Relaxed structures: CdGa2O4

In CdGa2O4, one Ga atom in 8 was replaced by Si, Zn or Ge. All runs used one cell of 28 atoms, in which the atoms and the lattice relaxed.

CdGa2O4 (P-42m), relaxed in r2SCAN+D3(BJ):
{"group": "P-42m", "cell": {"a": 4.321, "c": 5.215}, "sites": [["Cd", "1a", 0, 0, 0], ["Ga", "2f", 0, 0.5, 0.5], ["O", "4n", 0.2498, 0.2498, 0.3]]}

Si substituting for Ga in CdGa2O4 (P-42m), 1 in 8, relaxed in r2SCAN:
{"group": "I222", "cell": {"a": 8.479, "b": 8.771, "c": 10.55}, "sites": [["Cd", "8k", 0.25, 0.4992, 0.2492], ["Ga", "2b", 0, 0.5, 0.5], ["Ga", "2c", 0, 0, 0.5], ["Ga", "2d", 0, 0.5, 0], ["Ga", "8k", 0.2467, 0.2484, 0.9969], ["O", "8k", 0.1124, 0.1107, 0.0881], ["O", "8k", 0.1218, 0.3737, 0.8984], ["O", "8k", 0.1274, 0.3776, 0.4002], ["O", "8k", 0.1287, 0.1272, 0.5978], ["Si", "2a", 0, 0, 0]]}

Si substituting for Ga in CdGa2O4 (P-42m), 1 in 8, relaxed in PBEsol:
{"group": "I222", "cell": {"a": 8.473, "b": 8.794, "c": 10.492}, "sites": [["Cd", "8k", 0.2499, 0.4987, 0.2492], ["Ga", "2b", 0, 0.5, 0.5], ["Ga", "2c", 0, 0, 0.5], ["Ga", "2d", 0, 0.5, 0], ["Ga", "8k", 0.2467, 0.2486, 0.9967], ["O", "8k", 0.1124, 0.1112, 0.0896], ["O", "8k", 0.1212, 0.3733, 0.8969], ["O", "8k", 0.1266, 0.3769, 0.3988], ["O", "8k", 0.1279, 0.1277, 0.5992], ["Si", "2a", 0, 0, 0]]}

Si substituting for Ga in CdGa2O4 (P-42m), 1 in 8, relaxed in r2SCAN+D3(BJ):
{"group": "I222", "cell": {"a": 8.442, "b": 8.749, "c": 10.513}, "sites": [["Cd", "8k", 0.2499, 0.4997, 0.2493], ["Ga", "2b", 0, 0.5, 0.5], ["Ga", "2c", 0, 0, 0.5], ["Ga", "2d", 0, 0.5, 0], ["Ga", "8k", 0.2468, 0.2484, 0.9969], ["O", "8k", 0.1124, 0.1109, 0.0885], ["O", "8k", 0.1211, 0.373, 0.8979], ["O", "8k", 0.1267, 0.377, 0.3996], ["O", "8k", 0.1283, 0.1275, 0.5984], ["Si", "2a", 0, 0, 0]]}

Zn substituting for Ga in CdGa2O4 (P-42m), 1 in 8, spin-polarized, relaxed in r2SCAN:
{"group": "I222", "cell": {"a": 8.589, "b": 8.781, "c": 10.497}, "sites": [["Cd", "8k", 0.0006, 0.2496, 0.2492], ["Ga", "2a", 0, 0, 0], ["Ga", "2c", 0, 0, 0.5], ["Ga", "2d", 0, 0.5, 0], ["Ga", "8k", 0.2495, 0.2494, 0.5006], ["O", "8k", 0.1236, 0.3747, 0.0991], ["O", "8k", 0.1244, 0.1254, 0.4006], ["O", "8k", 0.1249, 0.1255, 0.9014], ["O", "8k", 0.1282, 0.3687, 0.6046], ["Zn", "2b", 0, 0.5, 0.5]]}

Zn substituting for Ga in CdGa2O4 (P-42m), 1 in 8, spin-polarized, relaxed in PBEsol:
{"group": "I222", "cell": {"a": 8.601, "b": 8.774, "c": 10.454}, "sites": [["Cd", "8k", 0.0002, 0.2501, 0.7506], ["Ga", "2a", 0, 0, 0], ["Ga", "2c", 0, 0, 0.5], ["Ga", "2d", 0, 0.5, 0], ["Ga", "8k", 0.2492, 0.2498, 0.5007], ["O", "8k", 0.124, 0.3749, 0.1004], ["O", "8k", 0.125, 0.1248, 0.3991], ["O", "8k", 0.1254, 0.1249, 0.8999], ["O", "8k", 0.1286, 0.3695, 0.6056], ["Zn", "2b", 0, 0.5, 0.5]]}

Zn substituting for Ga in CdGa2O4 (P-42m), 1 in 8, spin-polarized, relaxed in r2SCAN+D3(BJ):
{"group": "I222", "cell": {"a": 8.543, "b": 8.76, "c": 10.468}, "sites": [["Cd", "8k", 0.0008, 0.2496, 0.2491], ["Ga", "2a", 0, 0, 0], ["Ga", "2c", 0, 0, 0.5], ["Ga", "2d", 0, 0.5, 0], ["Ga", "8k", 0.2493, 0.2496, 0.5006], ["O", "8k", 0.1241, 0.375, 0.0995], ["O", "8k", 0.1248, 0.125, 0.4001], ["O", "8k", 0.1255, 0.125, 0.9009], ["O", "8k", 0.1285, 0.3695, 0.6051], ["Zn", "2b", 0, 0.5, 0.5]]}

Ge substituting for Ga in CdGa2O4 (P-42m), 1 in 8, relaxed in r2SCAN:
{"group": "I222", "cell": {"a": 8.619, "b": 8.756, "c": 10.553}, "sites": [["Cd", "8k", 0.2469, 0.4976, 0.2483], ["Ga", "2b", 0, 0.5, 0.5], ["Ga", "2c", 0, 0, 0.5], ["Ga", "2d", 0, 0.5, 0], ["Ga", "8k", 0.2495, 0.249, 0.4974], ["Ge", "2a", 0, 0, 0], ["O", "8k", 0.1205, 0.119, 0.0947], ["O", "8k", 0.1235, 0.3744, 0.9001], ["O", "8k", 0.1267, 0.1254, 0.5984], ["O", "8k", 0.127, 0.3773, 0.401]]}

Ge substituting for Ga in CdGa2O4 (P-42m), 1 in 8, relaxed in PBEsol:
{"group": "I222", "cell": {"a": 8.618, "b": 8.773, "c": 10.495}, "sites": [["Cd", "8k", 0.247, 0.4972, 0.2483], ["Ga", "2b", 0, 0.5, 0.5], ["Ga", "2c", 0, 0, 0.5], ["Ga", "2d", 0, 0.5, 0], ["Ga", "8k", 0.2495, 0.2489, 0.4974], ["Ge", "2a", 0, 0, 0], ["O", "8k", 0.1203, 0.1197, 0.0964], ["O", "8k", 0.123, 0.374, 0.8986], ["O", "8k", 0.126, 0.126, 0.5998], ["O", "8k", 0.1264, 0.3767, 0.3996]]}

Ge substituting for Ga in CdGa2O4 (P-42m), 1 in 8, relaxed in r2SCAN+D3(BJ):
{"group": "I222", "cell": {"a": 8.588, "b": 8.73, "c": 10.517}, "sites": [["Cd", "8k", 0.2469, 0.4978, 0.2484], ["Ga", "2b", 0, 0.5, 0.5], ["Ga", "2c", 0, 0, 0.5], ["Ga", "2d", 0, 0.5, 0], ["Ga", "8k", 0.2494, 0.249, 0.4975], ["Ge", "2a", 0, 0, 0], ["O", "8k", 0.1203, 0.1193, 0.0952], ["O", "8k", 0.123, 0.3739, 0.8997], ["O", "8k", 0.1263, 0.1258, 0.599], ["O", "8k", 0.1265, 0.3768, 0.4005]]}
